Relaxed structures: BeTe

Biaxial strain was applied to BeTe in the (0001) plane. Positive strain is tensile. The atoms and the rest of the lattice relaxed, so that the only stress is the imposed one.

BeTe (P63mc), relaxed in SCAN+rVV10 (VASP):
{"group": "P6_3mc", "cell": {"a": 3.965, "c": 6.558}, "sites": [["Be", "2b", "1/3", "2/3", 0.0005], ["Te", "2b", "1/3", "2/3", 0.3736]]}

BeTe (P63mc), -1.2% biaxial strain in the (0001) plane, relaxed in r2SCAN (VASP):
{"group": "P6_3mc", "cell": {"a": 3.941, "c": 6.614}, "sites": [["Be", "2b", "1/3", "2/3", 0.0012], ["Te", "2b", "1/3", "2/3", 0.3729]]}

BeTe (P63mc), -1.2% biaxial strain in the (0001) plane, relaxed in PBEsol (Quantum ESPRESSO):
{"group": "P6_3mc", "cell": {"a": 3.902, "c": 6.55}, "sites": [["Be", "2b", "1/3", "2/3", 0.0014], ["Te", "2b", "1/3", "2/3", 0.3727]]}

BeTe (P63mc), -1.2% biaxial strain in the (0001) plane, relaxed in SCAN+rVV10 (VASP):
{"group": "P6_3mc", "cell": {"a": 3.917, "c": 6.581}, "sites": [["Be", "2b", "1/3", "2/3", 0.0014], ["Te", "2b", "1/3", "2/3", 0.3727]]}

BeTe (P63mc), +1.2% biaxial strain in the (0001) plane, relaxed in r2SCAN (VASP):
{"group": "P6_3mc", "cell": {"a": 4.037, "c": 6.566}, "sites": [["Be", "2b", "1/3", "2/3", 0.9995], ["Te", "2b", "1/3", "2/3", 0.3746]]}

BeTe (P63mc), +1.2% biaxial strain in the (0001) plane, relaxed in PBEsol (Quantum ESPRESSO):
{"group": "P6_3mc", "cell": {"a": 3.997, "c": 6.496}, "sites": [["Be", "2b", "1/3", "2/3", 0.9993], ["Te", "2b", "1/3", "2/3", 0.3748]]}

BeTe (P63mc), +1.2% biaxial strain in the (0001) plane, relaxed in SCAN+rVV10 (VASP):
{"group": "P6_3mc", "cell": {"a": 4.012, "c": 6.535}, "sites": [["Be", "2b", "1/3", "2/3", 0.9996], ["Te", "2b", "1/3", "2/3", 0.3745]]}

BeTe (P63mc), +2.4% biaxial strain in the (0001) plane, relaxed in r2SCAN (VASP):
{"group": "P6_3mc", "cell": {"a": 4.085, "c": 6.543}, "sites": [["Be", "2b", "1/3", "2/3", 0.9988], ["Te", "2b", "1/3", "2/3", 0.3753]]}

BeTe (P63mc), +2.4% biaxial strain in the (0001) plane, relaxed in PBEsol (Quantum ESPRESSO):
{"group": "P6_3mc", "cell": {"a": 4.045, "c": 6.471}, "sites": [["Be", "2b", "1/3", "2/3", 0.9984], ["Te", "2b", "1/3", "2/3", 0.3757]]}

BeTe (P63mc), +2.4% biaxial strain in the (0001) plane, relaxed in SCAN+rVV10 (VASP):
{"group": "P6_3mc", "cell": {"a": 4.06, "c": 6.512}, "sites": [["Be", "2b", "1/3", "2/3", 0.9989], ["Te", "2b", "1/3", "2/3", 0.3752]]}

BeTe (P63mc), +2.4% biaxial strain in the (0001) plane, other dimensions held, relaxed in r2SCAN (VASP):
{"group": "P6_3mc", "cell": {"a": 4.085, "c": 6.59}, "sites": [["Be", "2b", "1/3", "2/3", 0.9992], ["Te", "2b", "1/3", "2/3", 0.3749]]}

BeTe (P63mc), +2.4% biaxial strain in the (0001) plane, other dimensions held, relaxed in PBEsol (Quantum ESPRESSO):
{"group": "P6_3mc", "cell": {"a": 4.045, "c": 6.522}, "sites": [["Be", "2b", "1/3", "2/3", 0.9989], ["Te", "2b", "1/3", "2/3", 0.3752]]}

BeTe (P63mc), +2.4% biaxial strain in the (0001) plane, other dimensions held, relaxed in SCAN+rVV10 (VASP):
{"group": "P6_3mc", "cell": {"a": 4.06, "c": 6.558}, "sites": [["Be", "2b", "1/3", "2/3", 0.9993], ["Te", "2b", "1/3", "2/3", 0.3748]]}
